Relaxed structures: Zr3Pd3Zn2Al

One point defect at a time was put into Zr3Pd3Zn2Al: Zn vacancy; Zr vacancy (site 2 of 2); Pd interstitial. The perfect cell has 27 atoms. Its lattice was held, and the atoms relaxed.

Zr3Pd3Zn2Al (Amm2), relaxed in r2SCAN:
{"group": "Amm2", "cell": {"a": 3.498, "b": 12.548, "c": 7.126}, "sites": [["Al", "2a", 0, 0, 0.6502], ["Pd", "2b", 0.5, 0, 0.3967], ["Pd", "4d", 0, 0.1632, 0.8906], ["Zn", "4d", 0, 0.1351, 0.2642], ["Zr", "2b", 0.5, 0, 0.9997], ["Zr", "4e", 0.5, 0.2038, 0.5929]]}

Zr3Pd3Zn2Al (started in Amm2), relaxed in PBEsol (doubtful: it relaxed to a cell whose proportions differ from the given one's by over 8%):
{"group": "Cm", "cell": {"a": 7.105, "b": 12.481, "c": 3.449, "beta": 90.0}, "sites": [["Al", "2a", 0.1531, 0.5, 0.4999], ["Pd", "2a", 0.3967, 0, 0.9999], ["Pd", "4b", 0.3907, 0.3367, 0.5001], ["Zn", "4b", 0.2627, 0.136, 0.4999], ["Zr", "2a", 0.0029, 0, 0.0001], ["Zr", "4b", 0.0914, 0.2971, 0.0001]]}

A neutral Zn vacancy in Zr3Pd3Zn2Al (Amm2), 27-atom cell, relaxed in r2SCAN:
26
Lattice="-3.498 0 7.1257 -3.498 6.2742 -3.5629 -3.498 -6.2742 -3.5629" pbc="T T T"
Zn -5.261 -1.751 -5.286
Pd -6.792 0.146 -4.398
Zr -3.572 -2.535 -2.927
Zr -3.522 2.555 -2.932
Al -8.583 -0.015 -2.563
Al -5.276 -0.011 -2.393
Zn -5.249 -4.605 -1.666
Zn -5.124 4.632 -1.647
Pd -1.835 -2.057 -0.788
Pd -1.749 1.985 -0.794
Pd -5.248 -2.075 -0.707
Pd -5.224 2.062 -0.731
Zr -7.01 0.012 0.026
Zr -3.508 -0.008 0.05
Zr -3.44 3.729 0.628
Zr -6.99 -3.783 0.672
Zr -6.982 3.717 0.701
Zr -3.498 -3.673 0.763
Zn -5.221 1.646 1.918
Zn -5.343 -1.624 1.956
Pd -5.278 -4.22 2.802
Pd -7.223 0.119 2.774
Pd -5.168 4.192 2.755
Pd -3.455 -0.048 2.883
Zr -6.997 6.188 3.423
Al -5.375 -0.021 4.521

A neutral Zn vacancy in Zr3Pd3Zn2Al (Amm2), 27-atom cell, relaxed in PBEsol (doubtful: it relaxed to a cell whose proportions differ from the given one's by over 8%):
26
Lattice="-3.4488 0 7.105 -3.4487 6.2405 -3.5525 -3.4487 -6.2405 -3.5525" pbc="T T T"
Zn -5.185 -1.756 -5.29
Pd -6.681 0.15 -4.384
Zr -3.478 2.538 -2.953
Zr -6.834 -2.509 -2.943
Zr -3.517 -2.528 -2.923
Al -8.466 -0.016 -2.539
Al -5.192 -0.002 -2.361
Zn -5.182 -4.572 -1.671
Zn -5.049 4.6 -1.649
Pd -1.812 -2.044 -0.78
Pd -1.736 1.978 -0.793
Pd -5.182 -2.063 -0.708
Pd -5.139 2.057 -0.727
Zr -6.916 0.028 0.045
Zr -3.46 -0.012 0.072
Zr -6.894 -3.771 0.662
Zr -3.444 -3.664 0.74
Zr -6.891 3.689 0.701
Zn -5.275 -1.631 1.937
Zn -5.141 1.648 1.901
Pd -5.087 4.168 2.743
Pd -5.204 -4.198 2.787
Pd -7.125 0.11 2.767
Pd -3.414 -0.054 2.876
Zr -6.892 6.167 3.445
Al -5.303 -0.022 4.537

A neutral Zr vacancy (site 2 of 2) in Zr3Pd3Zn2Al (Amm2), 27-atom cell, relaxed in r2SCAN:
26
Lattice="-3.498 0 7.1257 -3.498 6.2742 -3.5629 -3.498 -6.2742 -3.5629" pbc="T T T"
Zr -6.999 -0.006 -7.054
Zn -5.215 -1.687 -5.241
Zn -5.156 1.692 -5.233
Pd -6.91 0.069 -4.222
Zr -6.973 -2.49 -2.911
Zr -3.502 -2.608 -2.8
Al -8.844 -0.009 -2.579
Al -5.058 0.025 -2.506
Zn -5.318 -4.64 -1.623
Zn -5.205 4.637 -1.622
Pd -5.05 2.067 -0.883
Pd -5.319 -2.081 -0.755
Pd -1.615 -2.106 -0.696
Pd -1.783 2.031 -0.736
Zr -6.979 0.084 -0.176
Zr -3.496 -0.107 0.055
Zr -7.127 -3.752 0.63
Zr -7.011 3.705 0.58
Zr -3.46 -3.698 0.715
Zn -5.267 1.773 1.781
Zn -5.333 -1.75 1.858
Pd -5.365 -4.235 2.738
Pd -3.697 0.011 2.836
Pd -6.876 0.053 2.776
Pd -5.284 4.265 2.764
Al -5.33 -0.051 4.75

A neutral Zr vacancy (site 2 of 2) in Zr3Pd3Zn2Al (Amm2), 27-atom cell, relaxed in PBEsol (doubtful: it relaxed to a cell whose proportions differ from the given one's by over 8%):
26
Lattice="-3.4488 0 7.105 -3.4487 6.2405 -3.5525 -3.4487 -6.2405 -3.5525" pbc="T T T"
Zn -5.419 -1.846 -5.329
Pd -6.689 0.078 -4.224
Zr -3.458 -2.626 -2.939
Zr -6.732 2.558 -2.879
Zr -6.888 -2.499 -2.786
Al -8.615 0.04 -2.586
Al -4.956 0.047 -2.394
Zn -5.162 -4.61 -1.592
Zn -4.994 4.595 -1.648
Pd -5.073 -2.087 -0.753
Pd -1.654 -1.998 -0.767
Pd -1.868 2.02 -0.728
Pd -5.065 2.062 -0.742
Zr -6.894 -0.064 -0.12
Zr -3.449 -0.034 0.142
Zr -6.906 3.775 0.578
Zr -6.979 -3.678 0.666
Zn -5.157 -1.744 1.83
Zn -8.46 1.748 1.851
Zn -5.379 1.709 1.918
Pd -5.107 -4.203 2.709
Pd -6.986 -0.205 2.679
Pd -5.311 4.233 2.738
Pd -3.612 0.068 2.884
Zr -6.9 -6.146 3.541
Al -5.411 0.049 4.657

A neutral Pd interstitial in Zr3Pd3Zn2Al (Amm2), 27-atom cell, relaxed in r2SCAN:
28
Lattice="-3.498 0 7.1257 -3.498 6.2742 -3.5629 -3.498 -6.2742 -3.5629" pbc="T T T"
Zr -6.897 0.031 -6.512
Zn -5.3 -1.885 -5.248
Zn -5.3 1.947 -5.248
Pd -6.645 0.031 -3.984
Zr -3.543 -2.562 -2.948
Zr -3.543 2.623 -2.948
Zr -6.944 -2.592 -2.762
Al -8.582 0.031 -2.714
Al -4.935 0.031 -2.323
Zn -5.127 -4.54 -1.527
Zn -5.127 4.601 -1.527
Pd -5.117 -2.009 -0.739
Pd -1.699 -1.973 -0.695
Pd -1.699 2.034 -0.695
Pd -5.117 2.07 -0.739
Zr -6.981 0.031 -0.179
Zr -3.333 0.031 0.018
Zr -7.046 -3.668 0.537
Zr -7.046 3.729 0.537
Zr -3.446 -3.621 0.8
Zn -5.371 -1.637 1.875
Zn -5.371 1.698 1.875
Pd -7.366 0.031 2.489
Pd -3.47 0.031 2.616
Pd -5.395 -4.244 2.737
Pd -5.395 4.305 2.737
Al -5.656 0.031 4.113
Pd -3.715 0.031 5.315

A neutral Pd interstitial in Zr3Pd3Zn2Al (Amm2), 27-atom cell, relaxed in PBEsol (doubtful: it relaxed to a cell whose proportions differ from the given one's by over 8%):
28
Lattice="-3.4488 0 7.105 -3.4487 6.2405 -3.5525 -3.4487 -6.2405 -3.5525" pbc="T T T"
Zr -6.799 0.03 -6.499
Zn -5.242 -1.892 -5.245
Zn -5.242 1.953 -5.245
Pd -6.546 0.03 -3.992
Zr -3.505 -2.53 -2.961
Zr -3.505 2.591 -2.962
Zr -6.838 -2.568 -2.749
Al -8.432 0.031 -2.674
Al -4.881 0.03 -2.294
Zn -5.038 -4.504 -1.531
Zn -5.038 4.565 -1.531
Pd -5.032 -2.002 -0.729
Pd -1.682 -1.952 -0.7
Pd -1.682 2.013 -0.7
Pd -5.032 2.063 -0.729
Zr -6.886 0.031 -0.149
Zr -3.293 0.03 0.042
Zr -6.949 -3.654 0.526
Zr -6.948 3.714 0.526
Zr -3.389 -3.612 0.804
Zn -5.292 -1.63 1.862
Zn -5.292 1.691 1.862
Pd -7.276 0.03 2.483
Pd -3.404 0.03 2.626
Pd -5.329 -4.215 2.729
Pd -5.328 4.276 2.729
Al -5.583 0.031 4.103
Pd -3.657 0.03 5.302
